Crystal record: Zn2InAl3O8 (Cm)

This crystal was derived from Mg2InAl3O8 (Cm; itself made from InGaZnO4 by substitution) by replacing Mg by Zn.

PBE: plane-wave DFT, gave the structure
MACE-MPA-0: machine-learned potential, relaxed for itself
r2SCAN: meta-GGA DFT, at the PBE geometry

Computing times, on virtual CPUs of a shared Intel Xeon (Granite Rapids) server
Method | k-points | One run
PBE | 8×5×8 | 3.2 min on 1 CPU
r2SCAN | 8×5×8 | 1.7 min on 1 CPU
MACE-MPA-0 | n/a | under 1 s on 1 CPU
One run is the wall time to compute the 14-atom cell from scratch, at fixed geometry with those k-points, plus any analysis of its bands, orbitals and charges, which differs between methods.

The crystal is monoclinic, Cm (No. 8), with a = 17.247 Å, b = 3.179 Å, c = 5.543 Å, β = 96.5°. Its sites are O 2a (0.5517, 0, 0.876), 2a (0.9341, 0, 0.679), 2a (0.8194, 0, 0.941), 2a (0.7093, 0, 0.569), 2a (0.0519, 0, 0.318), 2a (0.4340, 0, 0.119), 2a (0.3264, 0, 0.441), 2a (0.2107, 0, 0.071); Zn 2a (0.6669, 0, 0.892), 2a (0.1674, 0, 0.383); Al 2a (0.8214, 0, 0.612), 2a (0.9929, 0, 0.998), 2a (0.3222, 0, 0.104); In 2a (0.4918, 0, 0.497). Zn has 4 O at 1.96 to 2.01 Å; In has 6 O at 2.18 to 2.23 Å.

Property | PBE | MACE-MPA-0 | r2SCAN
Band gap (eV) | 2.12 | n/a | 2.64
Formation energy (eV/atom) | −2.227 | −2.405 | n/a
Volume per atom (Å³) | 10.78 | 10.81 | n/a
Bulk modulus (GPa) | n/a | 177 | n/a
Harmonic-mean electron mass (m_e) | 0.284 | n/a | 0.309

In PBE the gap is direct; the valence edge is mainly O p and Zn d.

At 0 K, MACE-MPA-0 finds no imaginary vibration in a supercell of 28 atoms.